Crystal record: LaNiNb2O7Cl (P4/mmm)

This crystal was built from LaCuNb2O7Cl (P4/mmm) by replacing Cu by Ni.

Structure relaxed by r2SCAN in the program VASP. Also run on that structure: the hybrid HSE06 (VASP) and PBEsol+SOC (VASP). Relaxed separately: PBEsol (VASP).

Computing times, on virtual CPUs of a shared AMD EPYC server
Method | k-points | One run
r2SCAN (VASP) | 9×9×3 | not given
PBEsol (VASP) | 9×9×3 | not given
PBEsol+SOC (VASP) | 9×9×3 | not given
r2SCAN-L (VASP) | 9×9×3 | not given
HSE06 (VASP) | 5×5×2 | not given
PBEsol+DMFT (w2dynamics) | 10×10×4 | 15 min on 8 CPUs
One run is the wall time to compute the 12-atom cell from scratch, at fixed geometry with those k-points, plus any analysis of its bands, orbitals and charges, which differs between methods. DMFT's k-points and times are for primitive cells, which can have fewer atoms, and one run covers its bands and all the iterations of its loop.

A machine-learned potential finds that this structure, once disturbed, distorts and gains at least 17 meV per atom. The density of states is a broadened average over interpolated bands, and can be 20% or more from the value at the Fermi level itself. The spins were started parallel, and another order may lie lower.

The crystal is tetragonal (P4/mmm). Its primitive cell in fractional coordinates:
a, b, c = 3.851, 3.851, 11.877 Å; α, β, γ = 90°, 90°, 90°
O 0.5 0.5 0
O 0.5 0.5 0.3429
O 0.5 0.5 0.6571
O 0 0.5 0.1552
O 0 0.5 0.8448
O 0.5 0 0.1552
O 0.5 0 0.8448
Cl 0 0 0.5
Ni 0.5 0.5 0.5
Nb 0.5 0.5 0.1931
Nb 0.5 0.5 0.8069
La 0 0 0

Property | Method and value
Band gap (eV) | r2SCAN gives 0.98, HSE06 gives 2.94, PBEsol gives 0.00, PBEsol+SOC gives 0.00
Formation energy (eV/atom) | r2SCAN gives −2.768
Spin moment per atom (μB) | r2SCAN gives 0.17, HSE06 gives 0.17, PBEsol gives 0.05, PBEsol+SOC gives 0.11
Volume per atom (Å³) | r2SCAN gives 14.68
Density of states within 0.4 eV of E_F (states/eV per atom) | PBEsol gives 0.27, PBEsol+SOC gives 0.31

In r2SCAN the valence edge is mainly Ni d, O p and Cl p; the conduction edge is mainly Ni d. The Bethe-Salpeter method HSE06+BSE in the program VASP has no result, as it failed a test of convergence. Dynamical mean-field theory (PBEsol+DMFT in w2dynamics; U = 8.9 eV and J = 0.93 eV on Ni d; a static U of 4 eV on Cl p and 8 eV on O p; no 4f states) describes the paramagnet at 600 K. Such results depend on U and J, and a gap is typically 0.6 eV off. The paramagnet is an insulator, whose states are 39% Ni d just below the gap and 0% just above. It has a gap of about 1.5 eV and unscreened d moments of up to 1.9 μB.

At 0 K, the machine-learned potential PET-OMat-S finds it unstable, with imaginary vibration at the zone centre (down to 91i cm⁻¹).